Crystal record: Pb4S3Se3Te2 (P3m1)

This crystal was built from Sn4S3Se3Te2 (P3m1; itself made from SnS2 by substitution) by replacing Sn by Hf, then replacing Hf by Pb.

Our DFT code relaxed the cell in r2SCAN+rVV10, with our DFT code's soft PAW datasets, plane waves to 500 eV, Gaussian smearing of 0.1 eV. That geometry also served for MVS (VASP). A copy was also relaxed with rVV10 (our DFT code).

Computing times, on virtual CPUs of a shared AMD EPYC server
Method | k-points | One run
r2SCAN+rVV10 (our DFT code) | 9×9×1 | 74 s on 1 CPU
rVV10 (our DFT code) | 9×9×1 | 47 s on 1 CPU
r2SCAN (GPAW) | 9×9×1 | not given
MVS (VASP) | 9×9×1 | not given
HSE06 (our DFT code) | 5×5×1 | 68 s on 2 CPUs
HSEsol (our DFT code) | 5×5×1 | 67 s on 2 CPUs
One run is the wall time to compute the 12-atom cell from scratch, at fixed geometry with those k-points, plus any analysis of its bands, orbitals and charges, which differs between methods.

A machine-learned potential finds that this structure, once disturbed, distorts and gains at least 94 meV per atom. The formation energy's elemental references include the S8 molecule. MVS is the meta-GGA “made very simple”, a forerunner of SCAN. The density of states is a broadened average over interpolated bands, and can be 20% or more from the value at the Fermi level itself.

data_Pb4S3Se3Te2
_symmetry_space_group_name_H-M 'P3m1'
_symmetry_Int_Tables_number 156
_cell_length_a 3.936
_cell_length_b 3.936
_cell_length_c 24.741
_cell_angle_alpha 90
_cell_angle_beta 90
_cell_angle_gamma 120
loop_
_atom_site_label
_atom_site_fract_x
_atom_site_fract_y
_atom_site_fract_z
S1 0.6667 0.3333 0.401
S2 0.6667 0.3333 0.8619
S3 0.3333 0.6667 0.6377
Se1 0 0 0.9707
Se2 0 0 0.5094
Se3 0 0 0.7333
Pb1 0.3333 0.6667 0.3429
Pb2 0.6667 0.3333 0.0355
Pb3 0.3333 0.6667 0.8011
Pb4 0.6667 0.3333 0.5764
Te1 0.3333 0.6667 0.1477
Te2 0 0 0.2325

Method | Formation energy (eV/atom) | Volume per atom (Å³) | Density of states within 0.4 eV of E_F (states/eV per atom) | Highest phonon at Γ (cm⁻¹)
r2SCAN+rVV10 | −0.139 | 27.67 | 0.48 | 262
rVV10 | −0.103 | 28.71 | 0.77 | 226
MVS | n/a | n/a | 0.38 | n/a

It has no band gap in r2SCAN+rVV10.

At 0 K, r2SCAN+rVV10 finds it unstable, with imaginary vibration at the zone centre (down to 59i cm⁻¹).